Sn3MgO4 (P-1)

Sn3MgO4 was modelled from Sn3ZnO4 (Pmm2; itself made from SnO by substitution) by rearranging the Zn and Sn atoms into a pattern of space group P1, then replacing Zn by Mg.

We optimised the atoms and lattice with plane-wave PBEsol in VASP, keeping the symmetry. We then ran the hybrid HSE06 (our DFT code) on the result. For comparison we relaxed it with the machine-learned potential MACE-MPA-0 and r2SCAN (our DFT code).

Computing times, on virtual CPUs of a shared Intel Xeon (Granite Rapids) server
Method | k-points | One run
PBEsol (VASP) | 5×5×4 | not given
r2SCAN (our DFT code) | 5×5×4 | 96 s on 4 CPUs
HSE06 (our DFT code) | 3×3×2 | 5.4 min on 2 CPUs
MACE-MPA-0 | n/a | under 1 s on 1 CPU
One run is the wall time to compute the 16-atom cell from scratch, at fixed geometry with those k-points, plus any analysis of its bands, orbitals and charges, which differs between methods.

The HSE06 k-mesh misses a band edge, which was reached by a step of 0.40 eV along the PBEsol bands. In PBEsol, the conduction edge lies off the points of symmetry and was only roughly located, which at times puts the electron mass 10% or more off. In PBEsol, the valence edge lies off the points of symmetry and was only roughly located, which at times puts the hole mass 10% or more off.

Triclinic, P-1 (No. 2), with a = 5.935 Å, b = 6.012 Å, c = 7.842 Å, α = 88.3°, β = 88.3°, γ = 77.0°
O 2i (0.103, 0.373, 0.370), 2i (0.376, 0.147, 0.623), 2i (0.110, 0.364, 0.880), 2i (0.365, 0.118, 0.123)
Mg 2i (0.418, 0.167, 0.368)
Sn 2i (0.001, 0.258, 0.632), 2i (0.510, 0.749, 0.123), 2i (0.986, 0.257, 0.129)

Mg has 4 O at 2.00 to 2.01 Å; Sn has 4 O at 2.17 to 2.27 Å.

Band gap (eV): PBEsol gives 0.97, HSE06 gives 1.65, r2SCAN gives 1.52
Formation energy (eV/atom): PBEsol gives −1.606, MACE-MPA-0 gives −1.658, r2SCAN gives −1.640
Volume per atom (Å³): PBEsol gives 17.03, MACE-MPA-0 gives 18.78, r2SCAN gives 17.61
Bulk modulus (GPa): MACE-MPA-0 gives 32
Harmonic-mean electron mass (m_e): PBEsol gives 0.456, r2SCAN gives 0.527
Harmonic-mean hole mass (m_e): PBEsol gives 1.09, r2SCAN gives 1.05

In PBEsol the gap is indirect; the valence edge is mainly O p and Sn s.

At 0 K, MACE-MPA-0 finds no imaginary vibration in a supercell of 64 atoms.